Relaxed structures: Re3N

In Re3N, a fraction x of the N atoms was replaced by C. Every composition used one cell of 12 atoms with 3 of these sites, and the atoms and the lattice relaxed.

Re3N (P-6m2), relaxed in vdW-DF3-opt2 (Quantum ESPRESSO):
{"group": "P-6m2", "cell": {"a": 2.817, "c": 7.134}, "sites": [["N", "1b", 0, 0, 0.5], ["Re", "1a", 0, 0, 0], ["Re", "2i", "2/3", "1/3", 0.3014]]}

Re9CN2 (P-62m), relaxed in PBEsol (our DFT code):
{"group": "P-62m", "cell": {"a": 4.87, "c": 7.087}, "sites": [["C", "1b", 0, 0, 0.5], ["N", "2d", "1/3", "2/3", 0.5], ["Re", "1a", 0, 0, 0], ["Re", "2c", "1/3", "2/3", 0], ["Re", "6i", 0, 0.3326, 0.303]]}

Re9CN2 (P-62m), relaxed in vdW-DF3-opt2 (Quantum ESPRESSO):
{"group": "P-62m", "cell": {"a": 4.892, "c": 7.119}, "sites": [["C", "1b", 0, 0, 0.5], ["N", "2d", "1/3", "2/3", 0.5], ["Re", "1a", 0, 0, 0], ["Re", "2c", "1/3", "2/3", 0], ["Re", "6i", 0, 0.3325, 0.3025]]}

Re9CN2 (P-62m), relaxed in HSE06 (our DFT code):
{"group": "P-62m", "cell": {"a": 4.873, "c": 7.054}, "sites": [["C", "1b", 0, 0, 0.5], ["N", "2d", "1/3", "2/3", 0.5], ["Re", "1a", 0, 0, 0], ["Re", "2c", "1/3", "2/3", 0], ["Re", "6i", 0, 0.3327, 0.303]]}

Re9C2N (P-62m), relaxed in PBEsol (our DFT code):
{"group": "P-62m", "cell": {"a": 4.88, "c": 7.084}, "sites": [["C", "2d", "1/3", "2/3", 0.5], ["N", "1b", 0, 0, 0.5], ["Re", "1a", 0, 0, 0], ["Re", "2c", "1/3", "2/3", 0], ["Re", "6i", 0, 0.3338, 0.3038]]}

Re9C2N (P-62m), relaxed in HSE06 (our DFT code):
{"group": "P-62m", "cell": {"a": 4.879, "c": 7.059}, "sites": [["C", "2d", "1/3", "2/3", 0.5], ["N", "1b", 0, 0, 0.5], ["Re", "1a", 0, 0, 0], ["Re", "2c", "1/3", "2/3", 0], ["Re", "6i", 0, 0.3338, 0.3038]]}

Re3C (P-6m2), relaxed in r2SCAN (our DFT code):
{"group": "P-6m2", "cell": {"a": 2.829, "c": 7.122}, "sites": [["C", "1b", 0, 0, 0.5], ["Re", "1a", 0, 0, 0], ["Re", "2i", "2/3", "1/3", 0.3046]]}

Re3C (P-6m2), relaxed in PBEsol (our DFT code):
{"group": "P-6m2", "cell": {"a": 2.817, "c": 7.107}, "sites": [["C", "1b", 0, 0, 0.5], ["Re", "1a", 0, 0, 0], ["Re", "2i", "2/3", "1/3", 0.3047]]}

Re3C (P-6m2), relaxed in vdW-DF3-opt2 (Quantum ESPRESSO):
{"group": "P-6m2", "cell": {"a": 2.83, "c": 7.135}, "sites": [["C", "1b", 0, 0, 0.5], ["Re", "1a", 0, 0, 0], ["Re", "2i", "2/3", "1/3", 0.3043]]}

Re3C (P-6m2), relaxed in HSE06 (our DFT code):
{"group": "P-6m2", "cell": {"a": 2.817, "c": 7.084}, "sites": [["C", "1b", 0, 0, 0.5], ["Re", "1a", 0, 0, 0], ["Re", "2i", "2/3", "1/3", 0.3049]]}
